Orthorhombic MgNi6As2P2 from first principles

MgNi6As2P2 was modelled from MgFe6As4 (P-6m2) by replacing Fe by Ni, then replacing 50% of the As by P in an ordered pattern.

VASP relaxed the cell in r2SCAN, with PBE PAW potentials (Mg, P, Ni, As), a 450 eV cutoff, Gaussian smearing of 0.1 eV. That geometry also served for the hybrid HSE06 (VASP). A copy was also relaxed with PBEsol (VASP).

Computing times, on virtual CPUs of a shared Intel Xeon server
Method | k-points | One run
r2SCAN (VASP) | 6×6×10 | not given
r2SCAN (GPAW) | 6×6×10 | 5.8 min on 8 CPUs
PBEsol (VASP) | 6×6×10 | not given
LAK (VASP) | 6×6×10 | not given
r2SCAN-L (VASP) | 6×6×10 | not given
HSE06 (VASP) | 6×6×10 | not given
One run is the wall time to compute the 11-atom cell from scratch, at fixed geometry with those k-points, plus any analysis of its bands, orbitals and charges, which differs between methods. HSE06 (VASP) takes its exact exchange from every second k-point along each axis.

The properties listed below are for a state with no moment on Ni. The formation energy's elemental references include orthorhombic P. HSE06 tends to make a metal's bands too wide and its moments too large, so a GGA is often nearer to measurement. The density of states is a broadened average over interpolated bands, and can be 20% or more from the value at the Fermi level itself.

{"space_group": "Amm2 (No. 38)", "abc_angstrom": [3.484, 6.68, 11.818], "angles": [90, 90, 90], "sites": [["Mg", "2a", 0, 0, 0.013], ["Ni", "2a", 0, 0, 0.4684], ["Ni", "4d", 0, 0.1913, 0.2605], ["Ni", "2b", 0.5, 0, 0.7909], ["Ni", "4e", 0.5, 0.2971, 0.1035], ["P", "2a", 0, 0, 0.6651], ["P", "2b", 0.5, 0, 0.184], ["As", "4e", 0.5, 0.2297, 0.4086]]}

At 0 K, the machine-learned potential MACE-MPA-0 finds no imaginary vibration in a supercell of 22 atoms. Its r2SCAN energy of mixing from MgNi6As4 and MgNi6P4 in the P-6m2 structure is −6 meV/atom.

Property | Method and value
Formation energy (eV/atom) | r2SCAN gives −0.444, PBEsol gives −0.488
Volume per atom (Å³) | r2SCAN gives 12.50, PBEsol gives 12.38
Density of states within 0.4 eV of E_F (states/eV per atom) | r2SCAN gives 0.52, HSE06 gives 0.35, PBEsol gives 0.55

It has no band gap in r2SCAN, and the states at the Fermi level are mainly Ni d. It has none in HSE06 either.